Relaxed structures: BaCd2Sb2

One point defect at a time was put into BaCd2Sb2: Sb vacancy; Cd vacancy; Ba vacancy. The perfect cell has 30 atoms. Its lattice was held, and the atoms relaxed.

A neutral Sb vacancy in BaCd2Sb2 (P-3m1), 30-atom cell, relaxed in PBE (Quantum ESPRESSO):
{"group": "P31m", "cell": {"a": 8.419, "c": 16.261}, "sites": [["Ba", "3c", 0, 0.3345, 0.9982], ["Ba", "3c", 0, 0.3418, 0.5023], ["Cd", "1a", 0, 0, 0.3174], ["Cd", "1a", 0, 0, 0.7746], ["Cd", "2b", "1/3", "2/3", 0.3188], ["Cd", "2b", "1/3", "2/3", 0.8201], ["Cd", "3c", 0, 0.6671, 0.1846], ["Cd", "3c", 0, 0.683, 0.6836], ["Sb", "1a", 0, 0, 0.1329], ["Sb", "2b", "1/3", "2/3", 0.1342], ["Sb", "2b", "1/3", "2/3", 0.636], ["Sb", "3c", 0, 0.6684, 0.373], ["Sb", "3c", 0, 0.6771, 0.8668]]}

A neutral Cd vacancy in BaCd2Sb2 (P-3m1), 30-atom cell, relaxed in PBE (Quantum ESPRESSO):
{"group": "P31m", "cell": {"a": 8.419, "c": 16.261}, "sites": [["Ba", "3c", 0, 0.3331, 0.9958], ["Ba", "3c", 0, 0.3357, 0.5026], ["Cd", "1a", 0, 0, 0.3157], ["Cd", "2b", "1/3", "2/3", 0.3157], ["Cd", "2b", "1/3", "2/3", 0.8224], ["Cd", "3c", 0, 0.6665, 0.1829], ["Cd", "3c", 0, 0.6774, 0.6872], ["Sb", "1a", 0, 0, 0.1301], ["Sb", "1a", 0, 0, 0.626], ["Sb", "2b", "1/3", "2/3", 0.1301], ["Sb", "2b", "1/3", "2/3", 0.6348], ["Sb", "3c", 0, 0.6671, 0.3683], ["Sb", "3c", 0, 0.6743, 0.865]]}

A neutral Ba vacancy in BaCd2Sb2 (P-3m1), 30-atom cell, relaxed in PBE (Quantum ESPRESSO):
{"group": "P-31m", "cell": {"a": 8.419, "c": 16.261}, "sites": [["Ba", "1b", 0, 0, 0.5], ["Ba", "2c", "1/3", "2/3", 0], ["Ba", "2d", "1/3", "2/3", 0.5], ["Cd", "6k", 0, 0.3343, 0.6874], ["Cd", "6k", 0, 0.3404, 0.1802], ["Sb", "6k", 0, 0.3264, 0.8693], ["Sb", "6k", 0, 0.3325, 0.3691]]}
